Relaxed structures: Zr5TiN6

In Zr5TiN6, every Ti atom was replaced by Cr or Hf. Each began in the structure of Zr5TiN6, and the atoms and the lattice relaxed within its symmetry.

Zr5TiN6 (Pmmm), relaxed in PBEsol (Quantum ESPRESSO):
{"group": "Pmmm", "cell": {"a": 3.178, "b": 4.508, "c": 9.56}, "sites": [["N", "1a", 0, 0, 0], ["N", "1h", 0.5, 0.5, 0.5], ["N", "2q", 0, 0, 0.3425], ["N", "2t", 0.5, 0.5, 0.1691], ["Ti", "1d", 0.5, 0, 0.5], ["Zr", "1e", 0, 0.5, 0], ["Zr", "2r", 0, 0.5, 0.3378], ["Zr", "2s", 0.5, 0, 0.1703]]}

Zr5CrN6 (Pmmm), held on the lattice of Zr5TiN6, spin-polarized, relaxed in PBEsol (Quantum ESPRESSO):
{"group": "Pmmm", "cell": {"a": 3.178, "b": 4.508, "c": 9.56}, "sites": [["Cr", "1d", 0.5, 0, 0.5], ["N", "1a", 0, 0, 0], ["N", "1h", 0.5, 0.5, 0.5], ["N", "2q", 0, 0, 0.3459], ["N", "2t", 0.5, 0.5, 0.1707], ["Zr", "1e", 0, 0.5, 0], ["Zr", "2r", 0, 0.5, 0.3406], ["Zr", "2s", 0.5, 0, 0.1692]]}
